Relaxed structures: Y2Si2O7

A uniaxial stress strained Y2Si2O7 along [001]. Positive strain is tensile. The atoms and the rest of the lattice relaxed, so that the only stress is the imposed one.

Y2Si2O7 (C2/m), -0.5% uniaxial strain along [001], relaxed in PBE (Quantum ESPRESSO):
{"group": "C2/m", "cell": {"a": 6.926, "b": 9.083, "c": 4.757, "beta": 101.96}, "sites": [["O", "2c", 0, 0, 0.5], ["O", "4i", 0.1193, 0.5, 0.286], ["O", "8j", 0.2345, 0.1491, 0.2201], ["Si", "4i", 0.2175, 0, 0.4108], ["Y", "4g", 0, 0.3075, 0]]}

Y2Si2O7 (C2/m), +0.5% uniaxial strain along [001], relaxed in PBE (Quantum ESPRESSO):
{"group": "C2/m", "cell": {"a": 6.911, "b": 9.045, "c": 4.805, "beta": 102.0}, "sites": [["O", "2c", 0, 0, 0.5], ["O", "4i", 0.1193, 0.5, 0.2868], ["O", "8j", 0.2349, 0.1493, 0.221], ["Si", "4i", 0.218, 0, 0.4115], ["Y", "4g", 0, 0.3074, 0]]}

Y2Si2O7 (C2/m), +1% uniaxial strain along [001], relaxed in PBE (Quantum ESPRESSO):
{"group": "C2/m", "cell": {"a": 6.903, "b": 9.028, "c": 4.828, "beta": 102.02}, "sites": [["O", "2c", 0, 0, 0.5], ["O", "4i", 0.1193, 0.5, 0.2872], ["O", "8j", 0.2351, 0.1494, 0.2213], ["Si", "4i", 0.2182, 0, 0.4118], ["Y", "4g", 0, 0.3074, 0]]}

Y2Si2O7 (C2/m), +1% uniaxial strain along [001], other dimensions held, relaxed in PBE (Quantum ESPRESSO):
{"group": "C2/m", "cell": {"a": 6.922, "b": 9.064, "c": 4.828, "beta": 102.09}, "sites": [["O", "2c", 0, 0, 0.5], ["O", "4i", 0.1197, 0.5, 0.2878], ["O", "8j", 0.2344, 0.149, 0.2206], ["Si", "4i", 0.2176, 0, 0.4111], ["Y", "4g", 0, 0.3079, 0]]}
